Computed properties of Y2HfN2S2 (I4/mmm)

Y2HfN2S2 was modelled from La2HfN2S2 (I4/mmm) by replacing La by Y.

We optimised the atoms and lattice with plane-wave PBEsol in VASP, keeping the symmetry. We then ran the hybrid HSE06 (VASP) and TASK (VASP) on the result. For comparison we relaxed it with the machine-learned potential MACE-MPA-0.

Computing times, on virtual CPUs of a shared Intel Xeon server
Method | k-points | One run
PBEsol (VASP) | 9×9×9 | 87 s on 2 CPUs
TASK (VASP) | 9×9×9 | 5.2 min on 1 CPU
r2SCAN (VASP) | 9×9×9 | 4.6 min on 1 CPU
HSE06 (VASP) | 8×8×8 | 20 min on 16 CPUs
B3PW91 (VASP) | 4×4×4 | 4.4 min on 16 CPUs
RPA@r2SCAN (VASP) | n/a | 93 min on 16 CPUs
MACE-MPA-0 | n/a | under 1 s on 1 CPU
One run is the wall time to compute the 7-atom cell from scratch, at fixed geometry with those k-points, plus any analysis of its bands, orbitals and charges, which differs between methods. HSE06 (VASP) takes its exact exchange from every second k-point along each axis. Semilocal runs correct the energies, forces and stresses of B3PW91 (VASP) for a coarse k-mesh, and a single run's time leaves them out. The RPA's time for a cell covers about twenty starts of its program, on the primitive cell and several k-meshes, which count as one run.

A machine-learned potential finds that this structure, once disturbed, distorts and gains at least 90 meV per atom. The formation energy's elemental references include the S8 molecule. TASK is a meta-GGA for band gaps, whose exchange depends strongly on the kinetic energy density, with LDA correlation.

data_Y2HfN2S2
_symmetry_space_group_name_H-M 'I4/mmm'
_symmetry_Int_Tables_number 139
_cell_length_a 4.121
_cell_length_b 4.121
_cell_length_c 13.869
_cell_angle_alpha 90
_cell_angle_beta 90
_cell_angle_gamma 90
loop_
_atom_site_label
_atom_site_fract_x
_atom_site_fract_y
_atom_site_fract_z
N1 0 0.5 0
S1 0 0 0.1832
Y1 0 0 0.3837
Hf1 0 0 0

Band gap (eV): PBEsol gives 0.53, HSE06 gives 1.69, TASK gives 1.48
Formation energy (eV/atom): PBEsol gives −1.873, MACE-MPA-0 gives −1.776
Volume per atom (Å³): PBEsol gives 16.83, MACE-MPA-0 gives 17.09
Bulk modulus (GPa): MACE-MPA-0 gives 130

In PBEsol the gap is direct; the valence edge is mainly N p; the conduction edge is mainly Y d and Hf d.

At 0 K, MACE-MPA-0 finds it unstable, with imaginary vibration at the zone centre (down to 136i cm⁻¹). The RPA's numerical error is about 5 meV per atom in a crystal with a clear gap and 15 in one without, or at times three times that, so it doesn't resolve smaller differences. In RPA@r2SCAN (VASP), at the PBEsol geometry and so with some strain energy, this crystal's formation energy from the elements is −2.011 eV/atom.